Relaxed structures: CaMgSb

In CaMgSb, every Ca atom was replaced by Sr or Ba. Each began in the structure of CaMgSb, and the atoms and the lattice relaxed within its symmetry.

CaMgSb (I4/mmm), relaxed in PBEsol+D3 (GPAW):
{"group": "I4/mmm", "cell": {"a": 4.386, "c": 15.869}, "sites": [["Ca", "4e", 0, 0, 0.1686], ["Mg", "4c", 0, 0.5, 0], ["Sb", "4e", 0, 0, 0.3671]]}

CaMgSb (I4/mmm), relaxed in SCAN (VASP):
{"group": "I4/mmm", "cell": {"a": 4.456, "c": 16.107}, "sites": [["Ca", "4e", 0, 0, 0.1675], ["Mg", "4c", 0, 0.5, 0], ["Sb", "4e", 0, 0, 0.3683]]}

CaMgSb (I4/mmm), relaxed in TM (VASP):
{"group": "I4/mmm", "cell": {"a": 4.421, "c": 15.975}, "sites": [["Ca", "4e", 0, 0, 0.1681], ["Mg", "4c", 0, 0.5, 0], ["Sb", "4e", 0, 0, 0.3683]]}

SrMgSb (I4/mmm), relaxed in SCAN (VASP):
{"group": "I4/mmm", "cell": {"a": 4.599, "c": 16.762}, "sites": [["Mg", "4c", 0, 0.5, 0], ["Sb", "4e", 0, 0, 0.3745], ["Sr", "4e", 0, 0, 0.1674]]}

SrMgSb (I4/mmm), relaxed in TM (VASP):
{"group": "I4/mmm", "cell": {"a": 4.567, "c": 16.599}, "sites": [["Mg", "4c", 0, 0.5, 0], ["Sb", "4e", 0, 0, 0.3747], ["Sr", "4e", 0, 0, 0.168]]}

SrMgSb (I4/mmm), relaxed in HSE06 (our DFT code):
{"group": "I4/mmm", "cell": {"a": 4.6, "c": 16.792}, "sites": [["Mg", "4c", 0, 0.5, 0], ["Sb", "4e", 0, 0, 0.3745], ["Sr", "4e", 0, 0, 0.1677]]}

BaMgSb (I4/mmm), relaxed in PBEsol (our DFT code):
{"group": "I4/mmm", "cell": {"a": 4.673, "c": 17.372}, "sites": [["Ba", "4e", 0, 0, 0.1685], ["Mg", "4c", 0, 0.5, 0], ["Sb", "4e", 0, 0, 0.3816]]}

BaMgSb (I4/mmm), relaxed in PBEsol+D3 (GPAW):
{"group": "I4/mmm", "cell": {"a": 4.642, "c": 17.211}, "sites": [["Ba", "4e", 0, 0, 0.1698], ["Mg", "4c", 0, 0.5, 0], ["Sb", "4e", 0, 0, 0.3817]]}

BaMgSb (I4/mmm), relaxed in SCAN (VASP):
{"group": "I4/mmm", "cell": {"a": 4.721, "c": 17.59}, "sites": [["Ba", "4e", 0, 0, 0.1671], ["Mg", "4c", 0, 0.5, 0], ["Sb", "4e", 0, 0, 0.3827]]}

BaMgSb (I4/mmm), relaxed in TM (VASP):
{"group": "I4/mmm", "cell": {"a": 4.686, "c": 17.375}, "sites": [["Ba", "4e", 0, 0, 0.1683], ["Mg", "4c", 0, 0.5, 0], ["Sb", "4e", 0, 0, 0.383]]}

BaMgSb (I4/mmm), relaxed in HSE06 (our DFT code):
{"group": "I4/mmm", "cell": {"a": 4.724, "c": 17.625}, "sites": [["Ba", "4e", 0, 0, 0.1667], ["Mg", "4c", 0, 0.5, 0], ["Sb", "4e", 0, 0, 0.3824]]}

SrMgSb (I4/mmm), held on the lattice of CaMgSb, relaxed in r2SCAN (our DFT code):
{"group": "I4/mmm", "cell": {"a": 4.459, "c": 16.124}, "sites": [["Mg", "4c", 0, 0.5, 0], ["Sb", "4e", 0, 0, 0.3741], ["Sr", "4e", 0, 0, 0.1692]]}

SrMgSb (I4/mmm), held on the lattice of CaMgSb, relaxed in SCAN (VASP):
{"group": "I4/mmm", "cell": {"a": 4.456, "c": 16.107}, "sites": [["Mg", "4c", 0, 0.5, 0], ["Sb", "4e", 0, 0, 0.3742], ["Sr", "4e", 0, 0, 0.1687]]}

SrMgSb (I4/mmm), held on the lattice of CaMgSb, relaxed in TM (VASP):
{"group": "I4/mmm", "cell": {"a": 4.421, "c": 15.972}, "sites": [["Mg", "4c", 0, 0.5, 0], ["Sb", "4e", 0, 0, 0.3745], ["Sr", "4e", 0, 0, 0.1695]]}

SrMgSb (I4/mmm), held on the lattice of CaMgSb, relaxed in HSE06 (our DFT code):
{"group": "I4/mmm", "cell": {"a": 4.46, "c": 16.143}, "sites": [["Mg", "4c", 0, 0.5, 0], ["Sb", "4e", 0, 0, 0.3742], ["Sr", "4e", 0, 0, 0.1691]]}
